Relaxed structures: GeC

The crystal structure of GeC was changed from P63/mmc to P63mc, wurtzite or rocksalt. The composition was held, and the atoms and the lattice relaxed within each structure's symmetry.

GeC (P63mc), started as P63mc, relaxed in PBE+D3(BJ) (Quantum ESPRESSO):
{"group": "P6_3mc", "cell": {"a": 3.23, "c": 15.866}, "sites": [["C", "2a", 0, 0, 0.3744], ["C", "2b", "1/3", "2/3", 0.0417], ["C", "2b", "1/3", "2/3", 0.708], ["Ge", "2a", 0, 0, 0.4998], ["Ge", "2b", "1/3", "2/3", 0.1664], ["Ge", "2b", "1/3", "2/3", 0.8328]]}
